Relaxed structures: MoGe2

Biaxial strain was applied to MoGe2 in the (001) plane. Positive strain is tensile. The atoms and the rest of the lattice relaxed, so that the only stress is the imposed one.

MoGe2 (I4/mmm), -0.5% biaxial strain in the (001) plane, relaxed in PBE (GPAW):
{"group": "I4/mmm", "cell": {"a": 3.317, "c": 8.305}, "sites": [["Ge", "4e", 0, 0, 0.3382], ["Mo", "2a", 0, 0, 0]]}

MoGe2 (I4/mmm), +0.5% biaxial strain in the (001) plane, relaxed in PBE (GPAW):
{"group": "I4/mmm", "cell": {"a": 3.351, "c": 8.266}, "sites": [["Ge", "4e", 0, 0, 0.3381], ["Mo", "2a", 0, 0, 0]]}

MoGe2 (I4/mmm), +1% biaxial strain in the (001) plane, relaxed in PBE (GPAW):
{"group": "I4/mmm", "cell": {"a": 3.367, "c": 8.247}, "sites": [["Ge", "4e", 0, 0, 0.3381], ["Mo", "2a", 0, 0, 0]]}

MoGe2 (I4/mmm), +1% biaxial strain in the (001) plane, other dimensions held, relaxed in PBE (GPAW):
{"group": "I4/mmm", "cell": {"a": 3.367, "c": 8.285}, "sites": [["Ge", "4e", 0, 0, 0.3383], ["Mo", "2a", 0, 0, 0]]}
